Relaxed structures: ErOF

In ErOF, every Er atom was replaced by Gd or Bi. Each began in the structure of ErOF, and the atoms and the lattice relaxed within its symmetry.

ErOF (R-3m), spin-polarized, relaxed in r2SCAN:
{"group": "R-3m", "cell": {"a": 3.776, "c": 18.793}, "sites": [["Er", "6c", 0, 0, 0.2412], ["F", "6c", 0, 0, 0.3703], ["O", "6c", 0, 0, 0.1213]]}

ErOF (R-3m), spin-polarized, relaxed in r2SCAN0:
{"group": "R-3m", "cell": {"a": 3.767, "c": 18.748}, "sites": [["Er", "6c", 0, 0, 0.2414], ["F", "6c", 0, 0, 0.37], ["O", "6c", 0, 0, 0.1211]]}

ErOF (R-3m), spin-polarized, relaxed in HSE06:
{"group": "R-3m", "cell": {"a": 3.782, "c": 18.913}, "sites": [["Er", "6c", 0, 0, 0.2408], ["F", "6c", 0, 0, 0.3705], ["O", "6c", 0, 0, 0.1216]]}

GdOF (R-3m), spin-polarized, relaxed in PBEsol:
{"group": "R-3m", "cell": {"a": 3.835, "c": 19.174}, "sites": [["F", "6c", 0, 0, 0.3703], ["Gd", "6c", 0, 0, 0.2412], ["O", "6c", 0, 0, 0.1222]]}

GdOF (R-3m), spin-polarized, relaxed in r2SCAN:
{"group": "R-3m", "cell": {"a": 3.861, "c": 19.269}, "sites": [["F", "6c", 0, 0, 0.3699], ["Gd", "6c", 0, 0, 0.2415], ["O", "6c", 0, 0, 0.1218]]}

GdOF (R-3m), spin-polarized, relaxed in r2SCAN0:
{"group": "R-3m", "cell": {"a": 3.852, "c": 19.212}, "sites": [["F", "6c", 0, 0, 0.3698], ["Gd", "6c", 0, 0, 0.2416], ["O", "6c", 0, 0, 0.1217]]}

GdOF (R-3m), spin-polarized, relaxed in HSE06:
{"group": "R-3m", "cell": {"a": 3.864, "c": 19.334}, "sites": [["F", "6c", 0, 0, 0.3702], ["Gd", "6c", 0, 0, 0.241], ["O", "6c", 0, 0, 0.1222]]}

BiOF (R-3m), relaxed in r2SCAN0:
{"group": "R-3m", "cell": {"a": 3.97, "c": 20.178}, "sites": [["Bi", "6c", 0, 0, 0.2378], ["F", "6c", 0, 0, 0.3823], ["O", "6c", 0, 0, 0.1296]]}

BiOF (R-3m), held on the lattice of ErOF, relaxed in PBEsol:
{"group": "R-3m", "cell": {"a": 3.756, "c": 18.769}, "sites": [["Bi", "6c", 0, 0, 0.2426], ["F", "6c", 0, 0, 0.3719], ["O", "6c", 0, 0, 0.1246]]}

BiOF (R-3m), held on the lattice of ErOF, relaxed in r2SCAN:
{"group": "R-3m", "cell": {"a": 3.776, "c": 18.795}, "sites": [["Bi", "6c", 0, 0, 0.2424], ["F", "6c", 0, 0, 0.3726], ["O", "6c", 0, 0, 0.1247]]}

BiOF (R-3m), held on the lattice of ErOF, relaxed in r2SCAN0:
{"group": "R-3m", "cell": {"a": 3.767, "c": 18.75}, "sites": [["Bi", "6c", 0, 0, 0.2421], ["F", "6c", 0, 0, 0.3736], ["O", "6c", 0, 0, 0.1255]]}

BiOF (R-3m), held on the lattice of ErOF, relaxed in HSE06:
{"group": "R-3m", "cell": {"a": 3.782, "c": 18.913}, "sites": [["Bi", "6c", 0, 0, 0.2419], ["F", "6c", 0, 0, 0.3732], ["O", "6c", 0, 0, 0.1256]]}
